Relaxed structures: GaP

In GaP, one P atom in 18 was replaced by C, S or Sn. All runs used one cell of 36 atoms, in which the atoms and the lattice relaxed.

C substituting for P in GaP (P63mc), 1 in 18, relaxed in PBEsol (VASP):
{"group": "R3m", "cell": {"a": 11.372, "c": 18.832}, "sites": [["C", "3a", 0, 0, 0.9308], ["Ga", "3a", 0, 0, 0.0378], ["Ga", "3a", 0, 0, 0.3893], ["Ga", "3a", 0, 0, 0.721], ["Ga", "9b", 0.1929, 0.0964, 0.8947], ["Ga", "9b", 0.2216, 0.1108, 0.221], ["Ga", "9b", 0.2217, 0.4434, 0.2221], ["Ga", "18c", 0.0001, 0.3315, 0.7223], ["P", "3a", 0, 0, 0.265], ["P", "3a", 0, 0, 0.5972], ["P", "9b", 0.2165, 0.1083, 0.0956], ["P", "9b", 0.2194, 0.1097, 0.7679], ["P", "9b", 0.2218, 0.4435, 0.0978], ["P", "18c", 0.0045, 0.3369, 0.5974]]}

S substituting for P in GaP (P63mc), 1 in 18, relaxed in PBEsol (VASP):
{"group": "R3m", "cell": {"a": 11.54, "c": 18.842}, "sites": [["Ga", "3a", 0, 0, 0.0553], ["Ga", "3a", 0, 0, 0.3896], ["Ga", "3a", 0, 0, 0.7262], ["Ga", "9b", 0.218, 0.436, 0.2222], ["Ga", "9b", 0.2214, 0.1107, 0.8882], ["Ga", "9b", 0.2216, 0.1108, 0.2224], ["Ga", "18c", 0.0004, 0.3326, 0.056], ["P", "3a", 0, 0, 0.2645], ["P", "3a", 0, 0, 0.9299], ["P", "9b", 0.2216, 0.1108, 0.0974], ["P", "9b", 0.2217, 0.4433, 0.4292], ["P", "9b", 0.222, 0.111, 0.431], ["P", "18c", 0.0001, 0.332, 0.9309], ["S", "3a", 0, 0, 0.5971]]}

Sn substituting for P in GaP (P63mc), 1 in 18, relaxed in PBEsol (VASP):
{"group": "R3m", "cell": {"a": 11.542, "c": 19.163}, "sites": [["Ga", "3a", 0, 0, 0.0653], ["Ga", "3a", 0, 0, 0.3886], ["Ga", "3a", 0, 0, 0.7222], ["Ga", "9b", 0.2154, 0.4308, 0.5498], ["Ga", "9b", 0.221, 0.4419, 0.8907], ["Ga", "9b", 0.222, 0.4439, 0.222], ["Ga", "18c", 0.0022, 0.3354, 0.7215], ["P", "3a", 0, 0, 0.2646], ["P", "3a", 0, 0, 0.5975], ["P", "9b", 0.2206, 0.4411, 0.4278], ["P", "9b", 0.2209, 0.4419, 0.768], ["P", "9b", 0.2221, 0.4442, 0.0976], ["P", "18c", 0.0015, 0.3347, 0.2646], ["Sn", "3a", 0, 0, 0.9337]]}
